Computed properties of VMo3S8 (Pm)

This crystal was modelled from MoTe2 (P21/m) by replacing 25% of the Mo by V in an ordered pattern, then replacing Te by S.

Method
Our DFT code relaxed the cell in r2SCAN+D3(BJ), with our DFT code's soft PAW datasets, plane waves to 500 eV, Gaussian smearing of 0.1 eV. A copy was also relaxed with rVV10 (our DFT code).

Computing times, on virtual CPUs of a shared Intel Xeon (Granite Rapids) server
Method | k-points | One run
r2SCAN+D3(BJ) (our DFT code) | 5×9×2 | 2.4 min on 1 CPU
r2SCAN+D3(BJ) (VASP) | 5×9×2 | not given
rVV10 (our DFT code) | 5×9×2 | 94 s on 1 CPU
r2SCAN+rVV10+SOC (our DFT code) | 5×9×2 | 9.8 min on 2 CPUs
One run is the wall time to compute the 12-atom cell from scratch, at fixed geometry with those k-points, plus any analysis of its bands, orbitals and charges, which differs between methods.

The formation energy's elemental references include the S8 molecule. The density of states is a broadened average over interpolated bands, and can be 20% or more from the value at the Fermi level itself.

Structure
The crystal is monoclinic (Pm). Its primitive cell in fractional coordinates:
a, b, c = 5.706, 3.185, 11.78 Å; α, β, γ = 90°, 95.62°, 90°
V 0.201 0.25 0.9953
Mo 0.7918 0.75 0.003
Mo 0.3058 0.75 0.4946
Mo 0.704 0.25 0.5072
S 0.5465 0.25 0.8881
S 0.4291 0.75 0.1072
S 0.0582 0.75 0.8627
S 0.9446 0.25 0.1388
S 0.6173 0.75 0.6464
S 0.3923 0.25 0.3552
S 0.1074 0.25 0.6128
S 0.902 0.75 0.3887

Properties
Method | Formation energy (eV/atom) | Volume per atom (Å³) | Density of states within 0.4 eV of E_F (states/eV per atom)
r2SCAN+D3(BJ) | −0.905 | 17.76 | 0.41
rVV10 | −0.832 | 18.44 | 0.47

It has no band gap in r2SCAN+D3(BJ), and the states at the Fermi level are mainly S p, Mo d and V d.